Ni2CuSn (P-6m2)

Ni2CuSn was derived from Au2CuSn (P-6m2; itself made from AuSn by substitution) by replacing Au by Pd, then replacing Pd by Ni.

Structure relaxed by PBEsol in the program GPAW. Also run on that structure: r2SCAN (VASP). Relaxed separately: the machine-learned potential PET-OMat-S and RPBE (VASP).

Computing times, on virtual CPUs of a shared server
Method | k-points | One run
PBEsol (GPAW) | 12×12×7 | 1.9 min on 2 CPUs
RPBE (VASP) | 12×12×7 | not given
r2SCAN (VASP) | 12×12×7 | not given
PET-OMat-S | n/a | under 1 s on 1 CPU
One run is the wall time to compute the 4-atom cell from scratch, at fixed geometry with those k-points, plus any analysis of its bands, orbitals and charges, which differs between methods.

A machine-learned potential finds that this structure, once disturbed, distorts and gains at least 223 meV per atom. The density of states is a broadened average over interpolated bands, and can be 20% or more from the value at the Fermi level itself. The properties listed below are for a state with no moment on Ni. The Fermi velocity is from interpolated bands, which at times puts it 10 to 20% too low.

Property | PBEsol | PET-OMat-S | r2SCAN | RPBE
Formation energy (eV/atom) | 0.125 | 0.114 | n/a | 0.121
Volume per atom (Å³) | 14.83 | 15.32 | n/a | 16.09
Density of states at E_F (states/eV per atom) | 0.56 | n/a | 0.52 | 0.59
Highest phonon at Γ (cm⁻¹) | n/a | 278 | n/a | n/a
Mean Fermi velocity (10⁵ m/s) | 4.3 | n/a | 4.7 | 4.2

It has no band gap in PBEsol. With 16×16×10 k-points in place of 12×12×7, PBEsol gives a mean Fermi velocity of 4.7 × 10⁵ m/s.

At 0 K, local-orbital PBE in the program SIESTA finds it unstable against strain. In PBEsol it is unstable against its elements.

The crystal is hexagonal (P-6m2). Its primitive cell in extended XYZ format, in Å:
4
Lattice="3.7393 0 0 -1.8696 3.2383 0 0 0 4.9002" pbc="T T T"
Cu 0 2.159 0
Sn 1.87 1.079 2.45
Ni 0 0 1.161
Ni 0 0 3.739